Relaxed structures: CsTlZrF6

In CsTlZrF6, every Zr atom was replaced by Ti, Sn or Hf. Each began in the structure of CsTlZrF6, and the atoms and the lattice relaxed within its symmetry.

CsTlZrF6 (P312), relaxed in vdW-DF3-opt2 (Quantum ESPRESSO):
{"group": "P312", "cell": {"a": 6.679, "c": 5.311}, "sites": [["Cs", "1c", "1/3", "2/3", 0], ["F", "6l", 0.2542, 0.0043, 0.7123], ["Tl", "1f", "2/3", "1/3", 0.5], ["Zr", "1b", 0, 0, 0.5]]}

CsTlTiF6 (P312), unstable to distortion according to a learned potential, relaxed in PBEsol (our DFT code) (doubtful: two programs disagree under PBEsol):
{"group": "P312", "cell": {"a": 6.389, "c": 5.67}, "sites": [["Cs", "1c", "1/3", "2/3", 0], ["F", "6l", 0.0021, 0.2425, 0.6893], ["Ti", "1b", 0, 0, 0.5], ["Tl", "1f", "2/3", "1/3", 0.5]]}

CsTlTiF6 (P312), unstable to distortion according to a learned potential, relaxed in vdW-DF3-opt2 (Quantum ESPRESSO):
{"group": "P312", "cell": {"a": 6.478, "c": 5.327}, "sites": [["Cs", "1c", "1/3", "2/3", 0], ["F", "6l", 0.2399, 0.0005, 0.7012], ["Ti", "1b", 0, 0, 0.5], ["Tl", "1f", "2/3", "1/3", 0.5]]}

CsTlSnF6 (P312), unstable to distortion according to a learned potential, relaxed in PBEsol (our DFT code) (doubtful: two programs disagree under PBEsol):
{"group": "P312", "cell": {"a": 6.521, "c": 5.73}, "sites": [["Cs", "1c", "1/3", "2/3", 0], ["F", "6l", 0.252, 0.0009, 0.6967], ["Sn", "1b", 0, 0, 0.5], ["Tl", "1f", "2/3", "1/3", 0.5]]}

CsTlSnF6 (P312), unstable to distortion according to a learned potential, relaxed in vdW-DF3-opt2 (Quantum ESPRESSO):
{"group": "P312", "cell": {"a": 6.626, "c": 5.358}, "sites": [["Cs", "1c", "1/3", "2/3", 0], ["F", "6l", 0.2525, 0.0034, 0.7098], ["Sn", "1b", 0, 0, 0.5], ["Tl", "1f", "2/3", "1/3", 0.5]]}

CsTlHfF6 (P312), relaxed in PBEsol (our DFT code) (doubtful: two programs disagree under PBEsol):
{"group": "P312", "cell": {"a": 6.558, "c": 5.722}, "sites": [["Cs", "1c", "1/3", "2/3", 0], ["F", "6l", 0.2533, 0.0007, 0.6978], ["Hf", "1b", 0, 0, 0.5], ["Tl", "1f", "2/3", "1/3", 0.5]]}

CsTlHfF6 (P312), relaxed in vdW-DF3-opt2 (Quantum ESPRESSO):
{"group": "P312", "cell": {"a": 6.655, "c": 5.323}, "sites": [["Cs", "1c", "1/3", "2/3", 0], ["F", "6l", 0.2522, 0.0037, 0.7109], ["Hf", "1b", 0, 0, 0.5], ["Tl", "1f", "2/3", "1/3", 0.5]]}

CsTlTiF6 (P312), held on the lattice of CsTlZrF6, relaxed in r2SCAN (our DFT code) (doubtful: two programs disagree under PBEsol):
{"group": "P312", "cell": {"a": 6.649, "c": 5.586}, "sites": [["Cs", "1c", "1/3", "2/3", 0], ["F", "6l", 0.2354, 0.0023, 0.6898], ["Ti", "1b", 0, 0, 0.5], ["Tl", "1f", "2/3", "1/3", 0.5]]}

CsTlTiF6 (P312), held on the lattice of CsTlZrF6, relaxed in PBEsol (our DFT code) (doubtful: two programs disagree under PBEsol):
{"group": "P312", "cell": {"a": 6.57, "c": 5.72}, "sites": [["Cs", "1c", "1/3", "2/3", 0], ["F", "6l", 0.2372, 0.0013, 0.6861], ["Ti", "1b", 0, 0, 0.5], ["Tl", "1f", "2/3", "1/3", 0.5]]}

CsTlTiF6 (P312), held on the lattice of CsTlZrF6, relaxed in vdW-DF3-opt2 (Quantum ESPRESSO):
{"group": "P312", "cell": {"a": 6.679, "c": 5.313}, "sites": [["Cs", "1c", "1/3", "2/3", 0], ["F", "6l", 0.2358, 0.0022, 0.6997], ["Ti", "1b", 0, 0, 0.5], ["Tl", "1f", "2/3", "1/3", 0.5]]}
